Relaxed structures: LaNiO3

Biaxial strain was applied to LaNiO3 in the (0001) plane. Positive strain is tensile. The atoms and the rest of the lattice relaxed, so that the only stress is the imposed one.

LaNiO3 (R-3c), -1.5% biaxial strain in the (0001) plane, relaxed in r2SCAN (our DFT code):
{"group": "R-3c", "cell": {"a": 5.344, "c": 13.247}, "sites": [["La", "6a", 0, 0, 0.25], ["Ni", "6b", 0, 0, 0], ["O", "18e", 0, 0.4636, 0.75]]}

LaNiO3 (R-3c), -1.5% biaxial strain in the (0001) plane, relaxed in PBEsol (VASP):
{"group": "R-3c", "cell": {"a": 5.331, "c": 13.118}, "sites": [["La", "6a", 0, 0, 0.25], ["Ni", "6b", 0, 0, 0], ["O", "18e", 0, 0.4574, 0.25]]}

LaNiO3 (R-3c), -1.5% biaxial strain in the (0001) plane, relaxed in r2SCAN+SOC (our DFT code):
{"group": "R-3c", "cell": {"a": 5.344, "c": 13.247}, "sites": [["La", "6a", 0, 0, 0.25], ["Ni", "6b", 0, 0, 0], ["O", "18e", 0, 0.4638, 0.25]]}

LaNiO3 (R-3c), -1.5% biaxial strain in the (0001) plane, relaxed in HSE06 (our DFT code):
{"group": "R-3c", "cell": {"a": 5.323, "c": 13.203}, "sites": [["La", "6a", 0, 0, 0.25], ["Ni", "6b", 0, 0, 0], ["O", "18e", 0, 0.4642, 0.75]]}

LaNiO3 (R-3c), +1.5% biaxial strain in the (0001) plane, relaxed in r2SCAN (our DFT code):
{"group": "R-3c", "cell": {"a": 5.506, "c": 12.929}, "sites": [["La", "6a", 0, 0, 0.25], ["Ni", "6b", 0, 0, 0], ["O", "18e", 0, 0.4504, 0.25]]}

LaNiO3 (R-3c), +1.5% biaxial strain in the (0001) plane, relaxed in PBEsol (VASP):
{"group": "R-3c", "cell": {"a": 5.493, "c": 12.769}, "sites": [["La", "6a", 0, 0, 0.25], ["Ni", "6b", 0, 0, 0], ["O", "18e", 0, 0.445, 0.25]]}

LaNiO3 (R-3c), +1.5% biaxial strain in the (0001) plane, relaxed in r2SCAN+SOC (our DFT code):
{"group": "R-3c", "cell": {"a": 5.507, "c": 12.93}, "sites": [["La", "6a", 0, 0, 0.25], ["Ni", "6b", 0, 0, 0], ["O", "18e", 0, 0.4504, 0.25]]}

LaNiO3 (R-3c), +1.5% biaxial strain in the (0001) plane, relaxed in HSE06 (our DFT code):
{"group": "R-3c", "cell": {"a": 5.485, "c": 12.901}, "sites": [["La", "6a", 0, 0, 0.25], ["Ni", "6b", 0, 0, 0], ["O", "18e", 0, 0.451, 0.25]]}

LaNiO3 (R-3c), +3% biaxial strain in the (0001) plane, relaxed in r2SCAN (our DFT code):
{"group": "R-3c", "cell": {"a": 5.588, "c": 12.784}, "sites": [["La", "6a", 0, 0, 0.25], ["Ni", "6b", 0, 0, 0], ["O", "18e", 0, 0.4453, 0.25]]}

LaNiO3 (R-3c), +3% biaxial strain in the (0001) plane, relaxed in PBEsol (VASP):
{"group": "R-3c", "cell": {"a": 5.574, "c": 12.607}, "sites": [["La", "6a", 0, 0, 0.25], ["Ni", "6b", 0, 0, 0], ["O", "18e", 0, 0.44, 0.25]]}

LaNiO3 (R-3c), +3% biaxial strain in the (0001) plane, relaxed in r2SCAN+SOC (our DFT code):
{"group": "R-3c", "cell": {"a": 5.588, "c": 12.784}, "sites": [["La", "6a", 0, 0, 0.25], ["Ni", "6b", 0, 0, 0], ["O", "18e", 0, 0.4453, 0.25]]}

LaNiO3 (R-3c), +3% biaxial strain in the (0001) plane, relaxed in HSE06 (our DFT code):
{"group": "R-3c", "cell": {"a": 5.566, "c": 12.763}, "sites": [["La", "6a", 0, 0, 0.25], ["Ni", "6b", 0, 0, 0], ["O", "18e", 0, 0.4459, 0.25]]}

LaNiO3 (R-3c), +3% biaxial strain in the (0001) plane, other dimensions held, relaxed in r2SCAN (our DFT code):
{"group": "R-3c", "cell": {"a": 5.588, "c": 13.084}, "sites": [["La", "6a", 0, 0, 0.25], ["Ni", "6b", 0, 0, 0], ["O", "18e", 0, 0.4456, 0.25]]}

LaNiO3 (R-3c), +3% biaxial strain in the (0001) plane, other dimensions held, relaxed in PBEsol (VASP):
{"group": "R-3c", "cell": {"a": 5.574, "c": 12.938}, "sites": [["La", "6a", 0, 0, 0.25], ["Ni", "6b", 0, 0, 0], ["O", "18e", 0, 0.4401, 0.25]]}

LaNiO3 (R-3c), +3% biaxial strain in the (0001) plane, other dimensions held, relaxed in r2SCAN+SOC (our DFT code):
{"group": "R-3c", "cell": {"a": 5.588, "c": 13.084}, "sites": [["La", "6a", 0, 0, 0.25], ["Ni", "6b", 0, 0, 0], ["O", "18e", 0, 0.4454, 0.25]]}

LaNiO3 (R-3c), +3% biaxial strain in the (0001) plane, other dimensions held, relaxed in HSE06 (our DFT code):
{"group": "R-3c", "cell": {"a": 5.566, "c": 13.047}, "sites": [["La", "6a", 0, 0, 0.25], ["Ni", "6b", 0, 0, 0], ["O", "18e", 0, 0.4459, 0.25]]}
